Computed properties of Zr6CuGa (Pm-3)

This crystal was modelled from Zr6AgGa (Pm-3) by replacing Ag by Cu.

Our DFT code relaxed the cell in r2SCAN, with our DFT code's soft PAW datasets, plane waves to 500 eV, Gaussian smearing of 0.1 eV. A copy was also relaxed with PBEsol (our DFT code) and the machine-learned potential SevenNet-l3i5.

Computing times, on virtual CPUs of a shared AMD EPYC server
Method | k-points | One run
r2SCAN (our DFT code) | 7×7×7 | 44 s on 1 CPU
PBEsol (our DFT code) | 7×7×7 | 18 s on 1 CPU
TM (VASP) | 7×7×7 | not given
rSCAN (GPAW) | 7×7×7 | not given
HSE06 (our DFT code) | 6×6×6 | 30 s on 6 CPUs
SevenNet-l3i5 | n/a | under 1 s on 1 CPU
One run is the wall time to compute the 8-atom cell from scratch, at fixed geometry with those k-points, plus any analysis of its bands, orbitals and charges, which differs between methods.

The resistivity is only the part that phonons cause in a perfect, ordered crystal, by the Boltzmann equation with harmonic phonons and no thermal expansion. In tests, half of 74 compounds measured 1.1 to 2 times r2SCAN's value, or 1.2 to 2.1 times PBEsol's, in part from their defects. A quarter measured more, carbides often several times as much, and a few about a third less than was computed. The density of states is a broadened average over interpolated bands, and can be 20% or more from the value at the Fermi level itself.

The crystal is cubic (Pm-3). Its primitive cell in POSCAR format:
Zr6CuGa
1.0
5.4595 0 0
0 5.4595 0
0 0 5.4595
Ga Zr Cu
1 6 1
Direct
0.5 0.5 0.5
0.2475 0 0.5
0.7525 0 0.5
0.5 0.2475 0
0.5 0.7525 0
0 0.5 0.2475
0 0.5 0.7525
0 0 0

Property | r2SCAN | PBEsol | SevenNet-l3i5
Formation energy (eV/atom) | −0.177 | −0.198 | −0.158
Volume per atom (Å³) | 20.34 | 19.62 | 20.37
Resistivity from phonons at 300 K (mean over directions), in μΩ cm | 64.9 | 52.2 | n/a
Bulk modulus (GPa) | n/a | 111 | 93
Density of states at E_F (states/eV per atom) | 0.87 | 0.86 | n/a
Shear modulus (GPa) | n/a | 56 | 25
Debye temperature from elasticity (K) | n/a | 343 | 232

It has no band gap in r2SCAN, and the states at the Fermi level are mainly Zr d. It has none in HSE06 either.

At 0 K, r2SCAN finds no imaginary vibration in a supercell of 64 atoms, though SevenNet-l3i5 finds it unstable, with imaginary vibration in a supercell of 64 atoms (down to 40i cm⁻¹).